Relaxed structures: MoAs

In MoAs, one As atom in 18 was replaced by Si, P or Bi. All runs used one cell of 36 atoms, in which the atoms and the lattice relaxed.

Si substituting for As in MoAs (P3m1), 1 in 18, relaxed in r2SCAN:
{"group": "R3m", "cell": {"a": 10.016, "c": 19.976}, "sites": [["As", "3a", 0, 0, 0.1393], ["As", "3a", 0, 0, 0.3052], ["As", "3a", 0, 0, 0.4718], ["As", "3a", 0, 0, 0.6388], ["As", "3a", 0, 0, 0.9728], ["As", "18c", 0.0001, 0.3315, 0.8056], ["As", "18c", 0.0007, 0.3336, 0.6389], ["Mo", "9b", 0.1097, 0.2193, 0.8886], ["Mo", "9b", 0.1097, 0.2194, 0.7225], ["Mo", "9b", 0.1105, 0.5552, 0.8888], ["Mo", "9b", 0.1108, 0.5554, 0.0554], ["Mo", "9b", 0.1109, 0.5555, 0.7226], ["Mo", "9b", 0.1111, 0.2221, 0.5554], ["Si", "3a", 0, 0, 0.8056]]}

Si substituting for As in MoAs (P3m1), 1 in 18, relaxed in PBEsol:
{"group": "R3m", "cell": {"a": 9.919, "c": 19.944}, "sites": [["As", "3a", 0, 0, 0.3061], ["As", "3a", 0, 0, 0.4726], ["As", "3a", 0, 0, 0.6385], ["As", "3a", 0, 0, 0.8052], ["As", "3a", 0, 0, 0.9721], ["As", "18c", 0.0001, 0.3315, 0.1389], ["As", "18c", 0.0007, 0.3337, 0.9722], ["Mo", "9b", 0.1098, 0.2195, 0.222], ["Mo", "9b", 0.1098, 0.2196, 0.0557], ["Mo", "9b", 0.1104, 0.5552, 0.2221], ["Mo", "9b", 0.1108, 0.5554, 0.3887], ["Mo", "9b", 0.1109, 0.5554, 0.0559], ["Mo", "9b", 0.1111, 0.2221, 0.8887], ["Si", "3a", 0, 0, 0.1389]]}

P substituting for As in MoAs (P3m1), 1 in 18, relaxed in r2SCAN:
{"group": "R3m", "cell": {"a": 10.028, "c": 19.904}, "sites": [["As", "3a", 0, 0, 0.3069], ["As", "3a", 0, 0, 0.4726], ["As", "3a", 0, 0, 0.6383], ["As", "3a", 0, 0, 0.8052], ["As", "3a", 0, 0, 0.9715], ["As", "18c", 0.0011, 0.3337, 0.9722], ["As", "18c", 0.0013, 0.3343, 0.8056], ["Mo", "9b", 0.108, 0.2161, 0.221], ["Mo", "9b", 0.1082, 0.2164, 0.0568], ["Mo", "9b", 0.1106, 0.5553, 0.2222], ["Mo", "9b", 0.1109, 0.5555, 0.0558], ["Mo", "9b", 0.111, 0.2221, 0.8888], ["Mo", "9b", 0.1111, 0.2221, 0.722], ["P", "3a", 0, 0, 0.1389]]}

P substituting for As in MoAs (P3m1), 1 in 18, relaxed in PBEsol:
{"group": "R3m", "cell": {"a": 9.933, "c": 19.863}, "sites": [["As", "3a", 0, 0, 0.3069], ["As", "3a", 0, 0, 0.4727], ["As", "3a", 0, 0, 0.6383], ["As", "3a", 0, 0, 0.8051], ["As", "3a", 0, 0, 0.9715], ["As", "18c", 0.0012, 0.3342, 0.8056], ["As", "18c", 0.0012, 0.3338, 0.9722], ["Mo", "9b", 0.108, 0.216, 0.221], ["Mo", "9b", 0.1082, 0.2164, 0.0568], ["Mo", "9b", 0.1104, 0.5552, 0.2222], ["Mo", "9b", 0.1109, 0.5555, 0.0558], ["Mo", "9b", 0.111, 0.222, 0.8888], ["Mo", "9b", 0.1111, 0.2222, 0.722], ["P", "3a", 0, 0, 0.1389]]}

Bi substituting for As in MoAs (P3m1), 1 in 18, relaxed in r2SCAN:
{"group": "R3m", "cell": {"a": 10.107, "c": 20.079}, "sites": [["As", "3a", 0, 0, 0.1376], ["As", "3a", 0, 0, 0.3075], ["As", "3a", 0, 0, 0.4734], ["As", "3a", 0, 0, 0.6403], ["As", "3a", 0, 0, 0.9688], ["As", "18c", 0.001, 0.3369, 0.8056], ["As", "18c", 0.0014, 0.3316, 0.3056], ["Bi", "3a", 0, 0, 0.8056], ["Mo", "9b", 0.0954, 0.5477, 0.5578], ["Mo", "9b", 0.0965, 0.5483, 0.3862], ["Mo", "9b", 0.1101, 0.555, 0.2224], ["Mo", "9b", 0.1102, 0.2204, 0.2224], ["Mo", "9b", 0.1105, 0.5552, 0.0562], ["Mo", "9b", 0.111, 0.222, 0.0549]]}

Bi substituting for As in MoAs (P3m1), 1 in 18, relaxed in PBEsol:
{"group": "R3m", "cell": {"a": 10.007, "c": 20.046}, "sites": [["As", "3a", 0, 0, 0.1375], ["As", "3a", 0, 0, 0.3075], ["As", "3a", 0, 0, 0.4735], ["As", "3a", 0, 0, 0.6405], ["As", "3a", 0, 0, 0.9686], ["As", "18c", 0.0011, 0.337, 0.8056], ["As", "18c", 0.0016, 0.3315, 0.3056], ["Bi", "3a", 0, 0, 0.8056], ["Mo", "9b", 0.0952, 0.5476, 0.5579], ["Mo", "9b", 0.0964, 0.5482, 0.3862], ["Mo", "9b", 0.11, 0.555, 0.2225], ["Mo", "9b", 0.11, 0.2199, 0.2225], ["Mo", "9b", 0.1106, 0.5553, 0.0562], ["Mo", "9b", 0.111, 0.2219, 0.0547]]}
